Computed properties of LaCo2Al2B (P4/mmm)

LaCo2Al2B was derived from LaCo2Ga2B (P4/mmm) by replacing Ga by Al.

Method
Our DFT code relaxed the cell in r2SCAN, with our DFT code's soft PAW datasets, plane waves to 500 eV, Gaussian smearing of 0.1 eV. That geometry also served for AM05 (VASP). A copy was also relaxed with PBEsol (our DFT code) and the machine-learned potential PET-OMat-S.

Computing times, on virtual CPUs of a shared Intel Xeon server
Method | k-points | One run
r2SCAN (our DFT code) | 10×10×7 | 2.3 min on 1 CPU
PBEsol (our DFT code) | 10×10×7 | 71 s on 1 CPU
AM05 (VASP) | 10×10×7 | not given
r2SCAN (our DFT code, second run) | 10×10×7 | 2.3 min on 1 CPU
HSE06 (our DFT code) | 8×8×6 | 1.8 min on 6 CPUs
PET-OMat-S | n/a | under 1 s on 1 CPU
PBEsol+DMFT (w2dynamics) | 10×10×8 | not given
One run is the wall time to compute the 6-atom cell from scratch, at fixed geometry with those k-points, plus any analysis of its bands, orbitals and charges, which differs between methods. DMFT's k-points and times are for primitive cells, which can have fewer atoms, and one run covers its bands and all the iterations of its loop.

r2SCAN tends to overstate a metal's moments. The density of states is a broadened average over interpolated bands, and can be 20% or more from the value at the Fermi level itself. Bulk LaCo2Al2B was computed with parallel spins. At its relaxed geometry under PBEsol, the lower of two antiparallel starts ends within 15 meV per magnetic atom, so the true order is left open. That test may not hold for r2SCAN, which finds much larger moments.

Properties
Property | r2SCAN | PBEsol | PET-OMat-S | AM05
Formation energy (eV/atom) | −0.416 | −0.461 | −0.436 | n/a
Spin moment per atom (μB) | 0.26 | 0.18 | n/a | 0.20
Volume per atom (Å³) | 15.28 | 14.84 | 15.35 | n/a
Bulk modulus (GPa) | n/a | 124 | 107 | n/a
Density of states at E_F (states/eV per atom) | 0.44 | 0.59 | n/a | 0.62
Shear modulus (GPa) | n/a | 79 | 58 | n/a
Debye temperature from elasticity (K) | n/a | 486 | 421 | n/a
Highest phonon at Γ (cm⁻¹) | 539 | 580 | 526 | n/a

It has no band gap in r2SCAN, and the states at the Fermi level are mainly Co d, La d and Al p. It has none in HSE06 either. OFR2 in the program VASP has no result, as it failed a test of convergence. Dynamical mean-field theory (PBEsol+DMFT in w2dynamics; U = 7.3 eV and J = 0.88 eV on Co d; no 4f states) describes the paramagnet at 600 K. Such results depend on U and J. The paramagnet is a Fermi liquid. It has a mass enhancement of 1.5 and no large unscreened d moment.

Stability
At 0 K, r2SCAN finds no imaginary vibration at the zone centre.

Structure
Tetragonal, P4/mmm (No. 123), with a = 4.001 Å, c = 5.727 Å
B 1b (0, 0, 1/2)
Co 2e (0, 1/2, 1/2)
Al 2h (1/2, 1/2, 0.259)
La 1a (0, 0, 0)